Relaxed structures: RbKCl2

Films of RbKCl2 with (110) faces were cut to different thicknesses. Each has the bulk's composition, and bare surfaces. The in-plane lattice was held at the bulk's, and all atoms relaxed.

RbKCl2 (Fm-3m), relaxed in PBEsol (GPAW):
{"group": "Fm-3m", "cell": {"a": 7.619}, "sites": [["Cl", "8c", 0.25, 0.25, 0.25], ["K", "4b", 0, 0, 0.5], ["Rb", "4a", 0, 0, 0]]}

The (110) surface of RbKCl2 (Fm-3m), 5.4 Å film, relaxed in HSE06 (VASP):
8
Lattice="5.5089 0 0 0 7.7908 0 0 0 15.7016" pbc="T T F"
Rb 2.754 3.895 6.414
Cl 0 1.913 6.494
Cl 0 5.878 6.494
K 2.754 0 6.716
K 0 3.895 8.986
Cl 2.754 1.982 9.207
Cl 2.754 5.808 9.207
Rb 0 0 9.288

The (110) surface of RbKCl2 (Fm-3m), 5.4 Å film, relaxed in PBEsol (GPAW):
8
Lattice="5.3873 0 0 0 7.6188 0 0 0 15.7016" pbc="T T F"
Rb 2.694 3.809 6.438
Cl 0 1.865 6.519
Cl 0 5.754 6.519
K 2.694 0 6.725
K 0 3.809 8.977
Cl 2.694 1.945 9.183
Cl 2.694 5.674 9.183
Rb 0 0 9.264

The (110) surface of RbKCl2 (Fm-3m), 5.4 Å film, relaxed in r2SCAN (VASP):
8
Lattice="5.4536 0 0 0 7.7126 0 0 0 15.7016" pbc="T T F"
Rb 2.727 3.856 6.417
Cl 0 1.887 6.501
Cl 0 5.826 6.501
K 2.727 0 6.717
K 0 3.856 8.984
Cl 2.727 1.97 9.201
Cl 2.727 5.743 9.201
Rb 0 0 9.285

The (110) surface of RbKCl2 (Fm-3m), 8.1 Å film, relaxed in HSE06 (VASP):
12
Lattice="5.5089 0 0 0 7.7908 0 0 0 18.4033" pbc="T T F"
Rb 2.754 3.895 6.413
Cl 0 1.927 6.464
Cl 0 5.864 6.464
K 2.754 0 6.619
Rb 0 0 9.202
Cl 2.754 1.965 9.202
K 0 3.895 9.202
Cl 2.754 5.826 9.202
K 2.754 0 11.784
Cl 0 1.927 11.94
Cl 0 5.864 11.94
Rb 2.754 3.895 11.99

The (110) surface of RbKCl2 (Fm-3m), 8.1 Å film, relaxed in PBEsol (GPAW):
12
Lattice="5.3873 0 0 0 7.6188 0 0 0 18.4033" pbc="T T F"
Cl 0 1.882 6.51
Rb 2.694 3.809 6.46
Cl 0 5.737 6.51
K 2.694 0 6.659
Rb 0 0 9.202
Cl 2.694 1.928 9.202
K 0 3.809 9.202
Cl 2.694 5.691 9.202
K 2.694 0 11.744
Cl 0 1.882 11.893
Rb 2.694 3.809 11.943
Cl 0 5.737 11.893

The (110) surface of RbKCl2 (Fm-3m), 8.1 Å film, relaxed in r2SCAN (VASP):
12
Lattice="5.4536 0 0 0 7.7126 0 0 0 18.4033" pbc="T T F"
Rb 2.727 3.856 6.425
Cl 0 1.905 6.482
Cl 0 5.807 6.482
K 2.727 0 6.64
Rb 0 0 9.202
Cl 2.727 1.952 9.202
K 0 3.856 9.202
Cl 2.727 5.761 9.202
K 2.727 0 11.763
Cl 0 1.905 11.921
Cl 0 5.807 11.921
Rb 2.727 3.856 11.978

The (110) surface of RbKCl2 (Fm-3m), 10.8 Å film, relaxed in HSE06 (VASP):
16
Lattice="5.5089 0 0 0 7.7908 0 0 0 21.1049" pbc="T T F"
Cl 0 1.928 6.431
Rb 2.754 3.895 6.361
Cl 0 5.863 6.431
K 2.754 0 6.611
K 0 3.895 9.084
Rb 0 0 9.2
Cl 2.754 1.962 9.16
Cl 2.754 5.829 9.16
Cl 0 1.934 11.945
Rb 2.754 3.895 11.905
Cl 0 5.857 11.945
K 2.754 0 12.021
K 0 3.895 14.494
Rb 0 0 14.744
Cl 2.754 1.968 14.674
Cl 2.754 5.823 14.674

The (110) surface of RbKCl2 (Fm-3m), 10.8 Å film, relaxed in PBEsol (GPAW):
16
Lattice="5.3873 0 0 0 7.6188 0 0 0 21.1049" pbc="T T F"
Rb 2.694 3.809 6.437
Cl 0 1.881 6.502
Cl 0 5.738 6.502
K 2.694 0 6.667
K 0 3.809 9.121
Rb 0 0 9.219
Cl 2.694 1.921 9.184
Cl 2.694 5.697 9.184
Cl 0 1.888 11.92
Rb 2.694 3.809 11.886
Cl 0 5.731 11.92
K 2.694 0 11.984
K 0 3.809 14.437
Cl 2.694 1.928 14.603
Cl 2.694 5.69 14.603
Rb 0 0 14.667

The (110) surface of RbKCl2 (Fm-3m), 10.8 Å film, relaxed in r2SCAN (VASP):
16
Lattice="5.4536 0 0 0 7.7126 0 0 0 21.1049" pbc="T T F"
Rb 2.727 3.856 6.398
Cl 0 1.905 6.463
Cl 0 5.808 6.463
K 2.727 0 6.632
K 0 3.856 9.117
Rb 0 0 9.203
Cl 2.727 1.943 9.176
Cl 2.727 5.769 9.176
Cl 0 1.913 11.929
Rb 2.727 3.856 11.901
Cl 0 5.8 11.929
K 2.727 0 11.988
K 0 3.856 14.473
Cl 2.727 1.952 14.642
Cl 2.727 5.761 14.642
Rb 0 0 14.707
